Relaxed structures: IrNi5

A uniaxial stress strained IrNi5 along [001]. Positive strain is tensile. Indices refer to the conventional cell of the ordered crystal (C2/m). On the cubic axes of the simpler crystal in which Ni and Ir aren't told apart, [001] is of the type <110>. The atoms and the rest of the lattice relaxed, so that the only stress is the imposed one.

IrNi5 (C2/m), -1.6% uniaxial strain along [001], spin-polarized, relaxed in PBEsol (VASP):
{"group": "C2/m", "cell": {"a": 7.913, "b": 3.569, "c": 4.926, "beta": 108.55}, "sites": [["Ir", "2c", 0, 0, 0.5], ["Ni", "2a", 0, 0, 0], ["Ni", "4i", 0.1667, 0.5, 0.331], ["Ni", "4i", 0.1678, 0.5, 0.8372]]}

IrNi5 (C2/m), -0.8% uniaxial strain along [001], spin-polarized, relaxed in PBEsol (VASP):
{"group": "C2/m", "cell": {"a": 7.921, "b": 3.552, "c": 4.966, "beta": 108.69}, "sites": [["Ir", "2c", 0, 0, 0.5], ["Ni", "2a", 0, 0, 0], ["Ni", "4i", 0.1667, 0.5, 0.3308], ["Ni", "4i", 0.1678, 0.5, 0.8374]]}

IrNi5 (C2/m), +0.8% uniaxial strain along [001], spin-polarized, relaxed in PBEsol (VASP):
{"group": "C2/m", "cell": {"a": 7.934, "b": 3.518, "c": 5.046, "beta": 108.95}, "sites": [["Ir", "2c", 0, 0, 0.5], ["Ni", "2a", 0, 0, 0], ["Ni", "4i", 0.1668, 0.5, 0.3305], ["Ni", "4i", 0.1677, 0.5, 0.8378]]}

IrNi5 (C2/m), +1.6% uniaxial strain along [001], spin-polarized, relaxed in PBEsol (VASP):
{"group": "C2/m", "cell": {"a": 7.941, "b": 3.5, "c": 5.086, "beta": 109.08}, "sites": [["Ir", "2c", 0, 0, 0.5], ["Ni", "2a", 0, 0, 0], ["Ni", "4i", 0.1669, 0.5, 0.3302], ["Ni", "4i", 0.1676, 0.5, 0.838]]}

IrNi5 (C2/m), +1.6% uniaxial strain along [001], other dimensions held, spin-polarized, relaxed in PBEsol (VASP):
{"group": "C2/m", "cell": {"a": 7.941, "b": 3.535, "c": 5.086, "beta": 109.1}, "sites": [["Ir", "2c", 0, 0, 0.5], ["Ni", "2a", 0, 0, 0], ["Ni", "4i", 0.1666, 0.5, 0.3305], ["Ni", "4i", 0.1675, 0.5, 0.8376]]}
